Tetragonal CrAg2 from first principles

CrAg2 was modelled from CrAu2 (I4/mmm) by replacing Au by Ag.

PBEsol: plane-wave DFT (our DFT code), gave the structure
HSE06: hybrid DFT (our DFT code), relaxed for itself
PET-OMat-S: machine-learned potential, relaxed for itself
MN15-L: meta-GGA DFT (VASP), at the PBEsol geometry

Computing times, on virtual CPUs of a shared AMD EPYC server
Method | k-points | One run
PBEsol (our DFT code) | 10×10×4 | 50 s on 1 CPU
MN15-L (VASP) | 10×10×4 | not given
r2SCAN (Quantum ESPRESSO) | 10×10×4 | not given
HSE06 (our DFT code) | 8×8×3 | 42 s on 6 CPUs
PET-OMat-S | n/a | under 1 s on 1 CPU
PBEsol+DMFT (w2dynamics) | 18×18×18 | not given
One run is the wall time to compute the 6-atom cell from scratch, at fixed geometry with those k-points, plus any analysis of its bands, orbitals and charges, which differs between methods. DMFT's k-points and times are for primitive cells, which can have fewer atoms, and one run covers its bands and all the iterations of its loop.

A machine-learned potential finds that this structure, once disturbed, distorts and gains at least 12 meV per atom. HSE06 tends to make a metal's bands too wide and its moments too large, so a GGA is often nearer to measurement. MN15-L is a nonseparable meta-GGA of the Minnesota family, fitted mostly to molecules. The density of states is a broadened average over interpolated bands, and can be 20% or more from the value at the Fermi level itself. Bulk CrAg2 was computed with one antiparallel order, which can lower its symmetry. At its relaxed geometry under PBEsol, the parallel order ends about 100 meV per magnetic atom higher, and no other order was tried.

data_CrAg2
_symmetry_space_group_name_H-M 'I4/mmm'
_symmetry_Int_Tables_number 139
_cell_length_a 3.366
_cell_length_b 3.366
_cell_length_c 8.616
_cell_angle_alpha 90
_cell_angle_beta 90
_cell_angle_gamma 90
loop_
_atom_site_label
_atom_site_fract_x
_atom_site_fract_y
_atom_site_fract_z
Cr1 0 0 0
Ag1 0 0 0.3351

At 0 K, PBEsol finds it unstable against strain. In PBEsol it is unstable against its elements.

Method | Formation energy (eV/atom) | Volume per atom (Å³) | Density of states within 0.4 eV of E_F (states/eV per atom)
PBEsol | 0.441 | 16.27 | 0.51
HSE06 | 0.154 | 17.79 | 0.27
PET-OMat-S | 0.380 | 17.27 | n/a
MN15-L | n/a | n/a | 0.33

It has no band gap in PBEsol, and the states at the Fermi level are mainly Cr d. It has none in HSE06 either. Dynamical mean-field theory (PBEsol+DMFT in w2dynamics; U = 4.5 eV and J = 0.7 eV on Cr d) describes the paramagnet at 600 K. Such results depend on U and J. The paramagnet is a bad metal, in which d electrons of Cr scatter too strongly to form quasiparticles, so it has no mass enhancement. It has unscreened d moments of up to 4.5 μB.